Trigonal Fe4CSi3 from first principles

This crystal was built from Ru4GeSi3 (R3; itself made from RuSi by substitution) by replacing Ru by Fe, then replacing Ge by C.

Method
VASP relaxed the cell in LDA, with PBE PAW potentials (C, Si, Fe), a 520 eV cutoff, Gaussian smearing of 0.1 eV. A copy was also relaxed with the machine-learned potential MACE-MPA-0.

Computing times, on virtual CPUs of a shared server
Method | k-points | One run
LDA (VASP) | 8×8×8 | 1.8 min on 1 CPU
MACE-MPA-0 | n/a | under 1 s on 1 CPU
One run is the wall time to compute the 8-atom cell from scratch, at fixed geometry with those k-points, plus any analysis of its bands, orbitals and charges, which differs between methods.

The properties listed below are for a state with no moment on Fe. The formation energy's elemental references include diamond-cubic C.

Structure
The crystal is trigonal (R3). Its primitive cell in POSCAR format:
Fe4CSi3
1.0
-3.1195 -1.801 -2.3505
0 3.6021 -2.3505
3.1195 -1.801 -2.3505
Si C Fe
3 1 4
Direct
0.6526 0.1626 0.3267
0.3267 0.6526 0.1626
0.1626 0.3267 0.6526
0.8232 0.8232 0.8232
0.1159 0.1159 0.1159
0.4031 0.8666 0.6493
0.6493 0.4031 0.8666
0.8666 0.6493 0.4031

Properties
Property | Method and value
Formation energy (eV/atom) | LDA gives −0.326, MACE-MPA-0 gives −0.152
Volume per atom (Å³) | LDA gives 9.90, MACE-MPA-0 gives 9.89
Bulk modulus (GPa) | MACE-MPA-0 gives 165

It has no band gap in LDA. LDA in the program GPAW has no result, as it didn't converge within the allowed steps.

Stability
At 0 K, MACE-MPA-0 finds no imaginary vibration in a supercell of 64 atoms.